Relaxed structures: HfTi2C2N

In HfTi2C2N, every Hf atom was replaced by V or Ta. Each began in the structure of HfTi2C2N, and the atoms and the lattice relaxed within its symmetry.

VTi2C2N (P-3m1), held on the lattice of HfTi2C2N, relaxed in PBEsol (VASP):
{"group": "P-3m1", "cell": {"a": 3.096, "c": 7.577}, "sites": [["C", "2d", "1/3", "2/3", 0.1618], ["N", "1b", 0, 0, 0.5], ["Ti", "2d", "1/3", "2/3", 0.6769], ["V", "1a", 0, 0, 0]]}
